Magnetic moments of LuNiGa4 (Cmcm)

The starting structure is Materials Project mp-1103114.

Method
VASP relaxed the atoms and the lattice in PBE, with PBE PAW potentials (Ni_pv, Ga_d, Lu_3), a 520 eV cutoff, Gaussian smearing of 0.1 eV and 7×7×4 k-points along the computed cell's own vectors. The spins are collinear and spin–orbit coupling is left out, so no moment has an orbital part. An atom's moment is the part within a sphere round it, so the atoms' moments needn't add up to the cell's.

Computing times, on virtual CPUs of a shared server
Method | k-points | Work | Runs | Total CPU time
PBE (VASP) | 7×7×4 | 1 cell of 12 atoms, relaxed | 5 | 8.9 h
A total includes any relaxation, mostly from another method's geometry, and further runs for band edges, spin states, other properties or references, whose cells and meshes can differ.

The PBE formation energy is against the pure elements, each relaxed by the same method, and has no fitted corrections. In a test on known compounds, such values lay typically 0.05 eV per atom from measured enthalpies, and over 0.18 in one case of ten. It doesn't show whether the crystal is stable against other compounds.

Structure
The crystal is orthorhombic (Cmcm). Its 12-atom cell in POSCAR format:
LuNiGa4
1.0
2.0358 -7.5266 0
2.0358 7.5266 0
0 0 6.6004
Ni Ga Lu
2 8 2
Direct
0.2242 0.7758 0.25
0.7758 0.2242 0.75
0.5 0.5 0.5
0.5 0.5 0
0.0671 0.9329 0.25
0.9329 0.0671 0.75
0.6837 0.3163 0.4493
0.3163 0.6837 0.5507
0.6837 0.3163 0.0507
0.3163 0.6837 0.9493
0.8767 0.1233 0.25
0.1233 0.8767 0.75

Spin moments in μB, in the same order of atoms:
PBE: 0.00 0.00 0.00 0.00 0.00 0.00 0.00 0.00 0.00 0.00 0.00 0.00

Results
Property | Method and value
Net spin moment of the 12-atom cell | PBE gives 0.00 μB
Formation energy | PBE gives −0.489 eV/atom
Volume | PBE gives 16.86 Å³ per atom

In PBE the state given has no atom with a moment of 0.1 μB or more, and no gap or one of under 0.1 eV. Its spins started with sizes of 1.5 μB on Ni. The crystal was first relaxed from a start with parallel spins, and two other patterns of signs were then tried at that geometry. Both ended with much the same moments as the first. An order that wasn't tried may lie lower. The relaxation kept the symmetry of the atoms and their starting spins. Any distortions of under 0.02 Å were then averaged out.